Relaxed structures: In2Ga3N5

One point defect at a time was put into In2Ga3N5: N vacancy (site 5 of 5); Li interstitial. The perfect cell has 30 atoms. Its lattice was held, and the atoms relaxed.

A neutral N vacancy (site 5 of 5) in In2Ga3N5 (R3m), 30-atom cell, spin-polarized, relaxed in PBEsol:
29
Lattice="-4.969 -2.8688 0 4.969 -2.8688 0 1.6563 0.9563 13.657" pbc="T T T"
Ga -1.725 -2.833 0.175
Ga 1.725 -2.829 0.178
Ga -0.003 -0.077 0.175
N -1.656 -0.959 0.801
N 1.654 -0.955 0.801
Ga 0.001 -3.824 2.588
Ga -1.656 -0.956 2.752
Ga 1.656 -0.956 2.752
N 1.645 -4.775 3.304
N 0 -1.926 3.304
N 3.325 -1.906 3.303
Ga 1.643 -4.773 5.267
Ga 0 -1.928 5.267
Ga 3.326 -1.905 5.266
N -1.663 -2.865 5.859
N 1.663 -2.865 5.86
N 0 -0.007 5.859
In -1.658 -2.868 8.039
In 1.658 -2.868 8.043
In 0 -0.002 8.039
N -0.001 -3.826 8.917
N -1.654 -0.957 8.921
N 1.657 -0.954 8.921
In -0.003 -3.827 11.042
In -1.653 -0.957 11.045
In 1.657 -0.953 11.045
N 1.656 -4.768 11.943
N 0.011 -1.92 11.943
N 3.303 -1.918 11.945

A neutral Li interstitial in In2Ga3N5 (R3m), 30-atom cell, relaxed in PBEsol:
31
Lattice="-4.969 -2.8688 0 4.969 -2.8688 0 1.6563 0.9563 13.657" pbc="T T T"
Ga 1.656 -2.807 0.08
Ga 0.001 -5.676 0.188
Ga -1.656 -2.806 0.188
N 0.013 -3.756 0.729
N 3.299 -3.754 0.729
N 1.658 -0.911 0.729
Ga 0.007 -3.759 2.672
Ga 3.303 -3.755 2.672
Ga 1.659 -0.907 2.672
N 1.656 -4.726 3.251
N -0.005 -1.848 3.251
N 3.318 -1.848 3.27
Ga 1.656 -4.722 5.185
Ga -0.002 -1.85 5.185
Ga 3.314 -1.85 5.216
N -1.656 -2.799 5.786
N 1.649 -2.811 5.781
N 4.976 -2.811 5.786
In 1.568 -2.858 7.926
In -1.656 -2.705 7.929
In 0.088 0.011 7.929
N -0.069 -3.803 8.889
N 3.312 -3.683 8.889
N 1.726 -0.936 8.889
Li 3.312 -1.851 9.524
In 0.079 -3.718 11.062
In -1.656 -0.986 11.062
In 1.578 -0.849 11.062
N 3.312 -1.851 11.762
N 1.657 -4.72 11.941
N 0 -1.851 11.941
